Relaxed structures: Bi2O3

In Bi2O3, every Bi atom was replaced by As, In or Sb. Each began in the structure of Bi2O3, and the atoms and the lattice relaxed within its symmetry.

As2O3 (P31c), relaxed in r2SCAN:
{"group": "P31c", "cell": {"a": 7.963, "c": 5.623}, "sites": [["As", "2b", "1/3", "2/3", 0.0023], ["As", "6c", 0.0863, 0.7152, 0.5837], ["O", "6c", 0.0439, 0.8086, 0.8587], ["O", "6c", 0.1054, 0.5701, 0.1545]]}

As2O3 (P31c), relaxed in PBEsol:
{"group": "P31c", "cell": {"a": 7.883, "c": 5.583}, "sites": [["As", "2b", "1/3", "2/3", 0.0028], ["As", "6c", 0.0906, 0.7142, 0.5785], ["O", "6c", 0.0512, 0.8106, 0.8588], ["O", "6c", 0.1018, 0.562, 0.1595]]}

As2O3 (P31c), relaxed in HSE06:
{"group": "P31c", "cell": {"a": 8.253, "c": 5.643}, "sites": [["As", "2b", "1/3", "2/3", 0.0001], ["As", "6c", 0.0763, 0.7021, 0.5901], ["O", "6c", 0.0307, 0.7939, 0.8576], ["O", "6c", 0.1144, 0.5786, 0.15]]}

In2O3 (P31c), unstable to distortion according to a learned potential, relaxed in r2SCAN:
{"group": "P31c", "cell": {"a": 7.464, "c": 5.651}, "sites": [["In", "2b", "1/3", "2/3", 0.0247], ["In", "6c", 0.1172, 0.7987, 0.5035], ["O", "6c", 0.0727, 0.5948, 0.2235], ["O", "6c", 0.0994, 0.2823, 0.8626]]}

In2O3 (P31c), unstable to distortion according to a learned potential, relaxed in PBEsol:
{"group": "P31c", "cell": {"a": 7.421, "c": 5.636}, "sites": [["In", "2b", "1/3", "2/3", 0.0185], ["In", "6c", 0.1209, 0.7986, 0.5025], ["O", "6c", 0.0714, 0.5897, 0.2242], ["O", "6c", 0.1029, 0.2862, 0.8648]]}

Sb2O3 (P31c), unstable to distortion according to a learned potential, relaxed in r2SCAN:
{"group": "P31c", "cell": {"a": 7.9, "c": 5.942}, "sites": [["O", "6c", 0.0893, 0.5943, 0.1769], ["O", "6c", 0.1007, 0.8624, 0.8706], ["Sb", "2b", "1/3", "2/3", 0.0068], ["Sb", "6c", 0.1176, 0.7727, 0.548]]}

Sb2O3 (P31c), unstable to distortion according to a learned potential, relaxed in PBEsol:
{"group": "P31c", "cell": {"a": 7.617, "c": 5.849}, "sites": [["O", "6c", 0.0837, 0.5975, 0.1898], ["O", "6c", 0.1188, 0.2415, 0.8812], ["Sb", "2b", "1/3", "2/3", 0.0035], ["Sb", "6c", 0.1346, 0.7924, 0.5255]]}

Sb2O3 (P31c), unstable to distortion according to a learned potential, relaxed in HSE06:
{"group": "P31c", "cell": {"a": 8.118, "c": 6.026}, "sites": [["O", "6c", 0.0843, 0.8441, 0.8651], ["O", "6c", 0.0949, 0.5902, 0.1706], ["Sb", "2b", "1/3", "2/3", 0.0076], ["Sb", "6c", 0.1074, 0.7543, 0.5595]]}
